Relaxed structures: Cu2GaAlS2Se2

In Cu2GaAlS2Se2, every S atom was replaced by O or Te. Each began in the structure of Cu2GaAlS2Se2, and the atoms and the lattice relaxed within its symmetry.

Cu2GaAlS2Se2 (C2), relaxed in r2SCAN (VASP):
{"group": "C2", "cell": {"a": 7.706, "b": 10.788, "c": 5.438, "beta": 134.85}, "sites": [["Al", "2b", 0, 0.7317, 0.5], ["Cu", "2a", 0, 0.0029, 0], ["Cu", "2b", 0, 0.2234, 0.5], ["Ga", "2a", 0, 0.4897, 0], ["S", "4c", 0.2414, 0.6132, 0.4927], ["Se", "4c", 0.2468, 0.8611, 0.0025]]}

Cu2GaAlS2Se2 (C2), relaxed in PBEsol (VASP):
{"group": "C2", "cell": {"a": 7.655, "b": 10.774, "c": 5.408, "beta": 134.93}, "sites": [["Al", "2b", 0, 0.7314, 0.5], ["Cu", "2a", 0, 0.003, 0], ["Cu", "2b", 0, 0.2236, 0.5], ["Ga", "2a", 0, 0.4897, 0], ["S", "4c", 0.2461, 0.613, 0.4965], ["Se", "4c", 0.2469, 0.8613, 0.0074]]}

Cu2GaAlO2Se2 (C2), unstable to distortion according to a learned potential, relaxed in PBEsol (VASP):
{"group": "C2", "cell": {"a": 7.296, "b": 9.412, "c": 4.909, "beta": 131.85}, "sites": [["Al", "2b", 0, 0.2932, 0.5], ["Cu", "2a", 0, 0.9564, 0], ["Cu", "2b", 0, 0.8079, 0.5], ["Ga", "2a", 0, 0.4972, 0], ["O", "4c", 0.1797, 0.3865, 0.9236], ["Se", "4c", 0.2418, 0.1379, 0.4683]]}

Cu2GaAlTe2Se2 (C2), relaxed in PBEsol (VASP):
{"group": "C2", "cell": {"a": 8.19, "b": 11.489, "c": 5.793, "beta": 134.98}, "sites": [["Al", "2b", 0, 0.253, 0.5], ["Cu", "2a", 0, 0.027, 0], ["Cu", "2b", 0, 0.7521, 0.5], ["Ga", "2a", 0, 0.5186, 0], ["Se", "4c", 0.2496, 0.6388, 0.5016], ["Te", "4c", 0.2339, 0.8877, 0.9867]]}
